Crystal record: FeCo3Zn4 (P4/mmm)

This crystal was derived from FeCo3Al4 (P4/mmm) by replacing Al by Zn.

How was it computed?
PBEsol: plane-wave DFT (VASP), gave the structure
SevenNet-l3i5: machine-learned potential, relaxed for itself
r2SCAN: meta-GGA DFT (GPAW), at the PBEsol geometry
OFR2: meta-GGA DFT (VASP), at the PBEsol geometry

Computing times, on virtual CPUs of a shared AMD EPYC server
Method | k-points | One run
PBEsol (VASP) | 13×13×3 | not given
r2SCAN (GPAW) | 13×13×3 | 9.5 min on 8 CPUs
OFR2 (VASP) | 13×13×3 | not given
SevenNet-l3i5 | n/a | under 1 s on 1 CPU
PBEsol+DMFT (w2dynamics) | 14×14×2 | not given
One run is the wall time to compute the 8-atom cell from scratch, at fixed geometry with those k-points, plus any analysis of its bands, orbitals and charges, which differs between methods. DMFT's k-points and times are for primitive cells, which can have fewer atoms, and one run covers its bands and all the iterations of its loop.

The cell's proportions changed by 40% as it relaxed. OFR2 is an orbital-free form of r2SCAN, made for metals, which takes the density's Laplacian in place of the kinetic energy density. The density of states is a broadened average over interpolated bands, and can be 20% or more from the value at the Fermi level itself. The spins were started parallel, and another order may lie lower.

Where are the atoms?
The crystal is tetragonal (P4/mmm). Its primitive cell in POSCAR format:
FeCo3Zn4
1.0
2.5533 0 0
0 2.5533 0
0 0 14.351
Zn Fe Co
4 1 3
Direct
0.5 0.5 0.1301
0.5 0.5 0.8699
0.5 0.5 0.3767
0.5 0.5 0.6233
0 0 0
0 0 0.5
0 0 0.2532
0 0 0.7468

What is known of its stability?
At 0 K, SevenNet-l3i5 finds no imaginary vibration at the zone centre. In PBEsol it is unstable against its elements.

What does the calculation predict?
Formation energy (eV/atom): PBEsol gives 0.023, SevenNet-l3i5 gives −0.024
Spin moment per atom (μB): PBEsol gives 0.69, r2SCAN gives 0.83, OFR2 gives 0.75
Volume per atom (Å³): PBEsol gives 11.70, SevenNet-l3i5 gives 12.36
Bulk modulus (GPa): SevenNet-l3i5 gives 145
Density of states at E_F (states/eV per atom): PBEsol gives 1.33, r2SCAN gives 0.40, OFR2 gives 0.62

It has no band gap in PBEsol, and the states at the Fermi level are mainly Co d. Dynamical mean-field theory (PBEsol+DMFT in w2dynamics; U = 7.3 eV and J = 0.88 eV on Co d; U = 6.6 eV and J = 0.82 eV on Fe d) describes the paramagnet at 600 K. Such results depend on U and J. The paramagnet is a bad metal, in which d electrons of Fe scatter too strongly to form quasiparticles, so it has no mass enhancement. It has unscreened d moments of up to 2.0 μB.